Relaxed structures: Ag2CuIn

Hydrostatic pressure was applied to Ag2CuIn. The atoms and the lattice relaxed at each pressure.

Ag2CuIn (P3m1), unstable to distortion according to a learned potential, relaxed in r2SCAN (VASP):
{"group": "P3m1", "cell": {"a": 2.981, "c": 9.077}, "sites": [["Ag", "1a", 0, 0, 0.0157], ["Ag", "1c", "2/3", "1/3", 0.7581], ["Cu", "1b", "1/3", "2/3", 0.243], ["In", "1a", 0, 0, 0.4832]]}

Ag2CuIn (P3m1), unstable to distortion according to a learned potential, relaxed in SCAN (VASP):
{"group": "P3m1", "cell": {"a": 2.959, "c": 9.03}, "sites": [["Ag", "1a", 0, 0, 0.0157], ["Ag", "1c", "2/3", "1/3", 0.7581], ["Cu", "1b", "1/3", "2/3", 0.2429], ["In", "1a", 0, 0, 0.4832]]}

Ag2CuIn (P3m1), unstable to distortion according to a learned potential, relaxed in WC (SIESTA):
{"group": "P3m1", "cell": {"a": 2.957, "c": 9.091}, "sites": [["Ag", "1a", 0, 0, 0.0147], ["Ag", "1c", "2/3", "1/3", 0.7591], ["Cu", "1b", "1/3", "2/3", 0.2413], ["In", "1a", 0, 0, 0.4849]]}

Ag2CuIn (P3m1), at 4 GPa, relaxed in r2SCAN (VASP):
{"group": "P3m1", "cell": {"a": 2.939, "c": 8.976}, "sites": [["Ag", "1a", 0, 0, 0.0152], ["Ag", "1c", "2/3", "1/3", 0.7573], ["Cu", "1b", "1/3", "2/3", 0.2436], ["In", "1a", 0, 0, 0.4839]]}

Ag2CuIn (P3m1), at 4 GPa, relaxed in PBEsol (VASP):
{"group": "P3m1", "cell": {"a": 2.91, "c": 8.888}, "sites": [["Ag", "1a", 0, 0, 0.0143], ["Ag", "1c", "2/3", "1/3", 0.7571], ["Cu", "1b", "1/3", "2/3", 0.2436], ["In", "1a", 0, 0, 0.4851]]}

Ag2CuIn (P3m1), at 4 GPa, relaxed in WC (SIESTA):
{"group": "P3m1", "cell": {"a": 2.92, "c": 8.988}, "sites": [["Ag", "1a", 0, 0, 0.0144], ["Ag", "1c", "2/3", "1/3", 0.7583], ["Cu", "1b", "1/3", "2/3", 0.2421], ["In", "1a", 0, 0, 0.4852]]}

Ag2CuIn (P3m1), at 8 GPa, relaxed in r2SCAN (VASP):
{"group": "P3m1", "cell": {"a": 2.905, "c": 8.89}, "sites": [["Ag", "1a", 0, 0, 0.0149], ["Ag", "1c", "2/3", "1/3", 0.7567], ["Cu", "1b", "1/3", "2/3", 0.2441], ["In", "1a", 0, 0, 0.4843]]}

Ag2CuIn (P3m1), at 8 GPa, relaxed in PBEsol (VASP):
{"group": "P3m1", "cell": {"a": 2.878, "c": 8.81}, "sites": [["Ag", "1a", 0, 0, 0.0141], ["Ag", "1c", "2/3", "1/3", 0.7566], ["Cu", "1b", "1/3", "2/3", 0.244], ["In", "1a", 0, 0, 0.4853]]}

Ag2CuIn (P3m1), at 8 GPa, relaxed in WC (SIESTA):
{"group": "P3m1", "cell": {"a": 2.889, "c": 8.9}, "sites": [["Ag", "1a", 0, 0, 0.0143], ["Ag", "1c", "2/3", "1/3", 0.7579], ["Cu", "1b", "1/3", "2/3", 0.2424], ["In", "1a", 0, 0, 0.4854]]}

Ag2CuIn (P3m1), at 12 GPa, relaxed in r2SCAN (VASP):
{"group": "P3m1", "cell": {"a": 2.876, "c": 8.815}, "sites": [["Ag", "1a", 0, 0, 0.0147], ["Ag", "1c", "2/3", "1/3", 0.7563], ["Cu", "1b", "1/3", "2/3", 0.2444], ["In", "1a", 0, 0, 0.4846]]}

Ag2CuIn (P3m1), at 12 GPa, relaxed in PBEsol (VASP):
{"group": "P3m1", "cell": {"a": 2.852, "c": 8.739}, "sites": [["Ag", "1a", 0, 0, 0.014], ["Ag", "1c", "2/3", "1/3", 0.7562], ["Cu", "1b", "1/3", "2/3", 0.2444], ["In", "1a", 0, 0, 0.4855]]}

Ag2CuIn (P3m1), at 12 GPa, relaxed in WC (SIESTA):
{"group": "P3m1", "cell": {"a": 2.864, "c": 8.826}, "sites": [["Ag", "1a", 0, 0, 0.0142], ["Ag", "1c", "2/3", "1/3", 0.7574], ["Cu", "1b", "1/3", "2/3", 0.2429], ["In", "1a", 0, 0, 0.4855]]}

Ag2CuIn (P3m1), at 16 GPa, relaxed in r2SCAN (VASP):
{"group": "P3m1", "cell": {"a": 2.852, "c": 8.749}, "sites": [["Ag", "1a", 0, 0, 0.0146], ["Ag", "1c", "2/3", "1/3", 0.756], ["Cu", "1b", "1/3", "2/3", 0.2447], ["In", "1a", 0, 0, 0.4848]]}

Ag2CuIn (P3m1), at 16 GPa, relaxed in PBEsol (VASP):
{"group": "P3m1", "cell": {"a": 2.829, "c": 8.679}, "sites": [["Ag", "1a", 0, 0, 0.0139], ["Ag", "1c", "2/3", "1/3", 0.7559], ["Cu", "1b", "1/3", "2/3", 0.2446], ["In", "1a", 0, 0, 0.4856]]}

Ag2CuIn (P3m1), at 16 GPa, relaxed in SCAN (VASP):
{"group": "P3m1", "cell": {"a": 2.839, "c": 8.714}, "sites": [["Ag", "1a", 0, 0, 0.0146], ["Ag", "1c", "2/3", "1/3", 0.7555], ["Cu", "1b", "1/3", "2/3", 0.2455], ["In", "1a", 0, 0, 0.4844]]}

Ag2CuIn (P3m1), at 16 GPa, relaxed in WC (SIESTA):
{"group": "P3m1", "cell": {"a": 2.84, "c": 8.761}, "sites": [["Ag", "1a", 0, 0, 0.0141], ["Ag", "1c", "2/3", "1/3", 0.7571], ["Cu", "1b", "1/3", "2/3", 0.2433], ["In", "1a", 0, 0, 0.4855]]}
